Relaxed structures: ScInN2

Films of ScInN2 with (10-10) faces were cut to different thicknesses. Each has the bulk's composition, and bare surfaces. Indices refer to the conventional cell of the ordered crystal (R-3m). On the cubic axes of the simpler crystal in which Sc and In aren't told apart, (10-10) is of the type {211}. The in-plane lattice was held at the bulk's, and all atoms relaxed.

The (10-10) surface of ScInN2 (R-3m), 3.8 Å film, relaxed in PBEsol (Quantum ESPRESSO):
16
Lattice="3.2462 0 0 0 15.5393 0 0 0 15.8162" pbc="T T F"
In 1.623 12.344 6.718
Sc 1.623 4.508 6.842
N 0 13.793 6.757
N 0 5.761 6.868
N 1.623 2.255 7.036
N 1.623 10.159 7.163
Sc 1.623 0.08 7.332
In 1.623 7.925 7.366
In 0 2.434 8.45
Sc 0 10.28 8.484
N 0 0.2 8.653
N 0 8.104 8.78
N 1.623 4.598 8.948
Sc 0 5.852 8.974
N 1.623 12.106 9.059
In 0 13.555 9.098

The (10-10) surface of ScInN2 (R-3m), 4.7 Å film, relaxed in PBEsol (Quantum ESPRESSO):
20
Lattice="3.2462 0 0 0 15.5393 0 0 0 16.7549" pbc="T T F"
In 1.623 14.462 5.941
Sc 1.623 5.532 6.203
N 1.623 1.035 6.465
N 0 6.394 6.941
In 0 2.355 7.099
N 1.623 3.875 7.347
N 1.623 9.563 7.313
N 0 14.201 7.515
Sc 0 10.5 8.03
Sc 1.623 0 8.377
In 1.623 7.77 8.377
Sc 0 5.04 8.725
N 0 1.338 9.24
N 1.623 5.976 9.442
N 1.623 11.664 9.408
In 0 13.185 9.656
N 0 9.145 9.814
N 1.623 14.504 10.289
Sc 1.623 10.007 10.552
In 1.623 1.077 10.814

The (10-10) surface of ScInN2 (R-3m), 5.6 Å film, relaxed in PBEsol (Quantum ESPRESSO):
24
Lattice="3.2462 0 0 0 15.5393 0 0 0 17.6936" pbc="T T F"
Sc 1.623 5.181 6.633
N 1.623 9.319 6.641
N 1.623 1.296 6.739
In 1.623 13.087 6.775
N 0 6.21 7.176
In 0 2.424 7.39
Sc 0 10.296 7.466
N 0 14.205 7.817
In 1.623 7.769 8.024
N 1.623 3.941 8.189
Sc 1.623 0.054 8.357
N 1.623 11.576 8.384
Sc 0 5.125 9.336
N 0 9.143 9.31
N 0 1.238 9.505
In 0 12.951 9.669
N 1.623 6.514 9.876
Sc 1.623 10.423 10.227
In 1.623 2.756 10.303
N 1.623 14.509 10.517
In 0 7.632 10.918
N 0 3.883 10.955
Sc 0 -0.001 11.061
N 0 11.4 11.052
